Relaxed structures: CsPbF3

In CsPbF3, every Pb atom was replaced by Ge or Sn. Each began in the structure of CsPbF3, and the atoms and the lattice relaxed within its symmetry.

CsPbF3 (R3c), relaxed in LAK (VASP):
{"group": "R3c", "cell": {"a": 6.934, "c": 16.016}, "sites": [["Cs", "6a", 0, 0, 0.2583], ["F", "18b", 0.1206, 0.3712, 0.5822], ["Pb", "6a", 0, 0, 0.0098]]}

CsPbF3 (R3c), relaxed in LDA (CP2K):
{"group": "R3c", "cell": {"a": 6.733, "c": 15.489}, "sites": [["Cs", "6a", 0, 0, 0.2572], ["F", "18b", 0.124, 0.3729, 0.5827], ["Pb", "6a", 0, 0, 0.0094]]}

CsGeF3 (R3c), relaxed in PBEsol (VASP):
{"group": "R3c", "cell": {"a": 6.899, "c": 15.185}, "sites": [["Cs", "6a", 0, 0, 0.2427], ["F", "18b", 0.1438, 0.4195, 0.592], ["Ge", "6a", 0, 0, 0.4961]]}

CsGeF3 (R3c), relaxed in LAK (VASP):
{"group": "R3c", "cell": {"a": 6.907, "c": 15.265}, "sites": [["Cs", "6a", 0, 0, 0.2427], ["F", "18b", 0.1439, 0.4222, 0.5919], ["Ge", "6a", 0, 0, 0.4965]]}

CsGeF3 (R3c), relaxed in LDA (CP2K):
{"group": "R3c", "cell": {"a": 6.653, "c": 14.816}, "sites": [["Cs", "6a", 0, 0, 0.2422], ["F", "18b", 0.152, 0.4098, 0.5916], ["Ge", "6a", 0, 0, 0.4979]]}

CsSnF3 (R3c), relaxed in r2SCAN (VASP):
{"group": "R3c", "cell": {"a": 7.109, "c": 15.642}, "sites": [["Cs", "6a", 0, 0, 0.251], ["F", "18b", 0.13, 0.4164, 0.5872], ["Sn", "6a", 0, 0, 0.0023]]}

CsSnF3 (R3c), relaxed in PBEsol (VASP):
{"group": "R3c", "cell": {"a": 6.99, "c": 15.495}, "sites": [["Cs", "6a", 0, 0, 0.2517], ["F", "18b", 0.1305, 0.4052, 0.5865], ["Sn", "6a", 0, 0, 0.0035]]}

CsSnF3 (R3c), relaxed in LAK (VASP):
{"group": "R3c", "cell": {"a": 7.067, "c": 15.675}, "sites": [["Cs", "6a", 0, 0, 0.2519], ["F", "18b", 0.1278, 0.4134, 0.5865], ["Sn", "6a", 0, 0, 0.0034]]}

CsSnF3 (R3c), relaxed in LDA (CP2K):
{"group": "R3c", "cell": {"a": 6.81, "c": 15.17}, "sites": [["Cs", "6a", 0, 0, 0.2516], ["F", "18b", 0.1322, 0.4005, 0.5859], ["Sn", "6a", 0, 0, 0.0055]]}

CsSnF3 (R3c), held on the lattice of CsPbF3, relaxed in r2SCAN (VASP):
{"group": "R3c", "cell": {"a": 6.895, "c": 16.053}, "sites": [["Cs", "6a", 0, 0, 0.2509], ["F", "18b", 0.1338, 0.4066, 0.5872], ["Sn", "6a", 0, 0, 0.0024]]}

CsSnF3 (R3c), held on the lattice of CsPbF3, relaxed in PBEsol (VASP):
{"group": "R3c", "cell": {"a": 6.833, "c": 16.138}, "sites": [["Cs", "6a", 0, 0, 0.2528], ["F", "18b", 0.1331, 0.3975, 0.5867], ["Sn", "6a", 0, 0, 0.002]]}

CsSnF3 (R3c), held on the lattice of CsPbF3, relaxed in LAK (VASP):
{"group": "R3c", "cell": {"a": 6.933, "c": 16.021}, "sites": [["Cs", "6a", 0, 0, 0.2522], ["F", "18b", 0.1305, 0.4078, 0.5865], ["Sn", "6a", 0, 0, 0.0032]]}

CsSnF3 (R3c), held on the lattice of CsPbF3, relaxed in LDA (CP2K):
{"group": "R3c", "cell": {"a": 6.733, "c": 15.488}, "sites": [["Cs", "6a", 0, 0, 0.2522], ["F", "18b", 0.134, 0.3973, 0.5859], ["Sn", "6a", 0, 0, 0.0049]]}
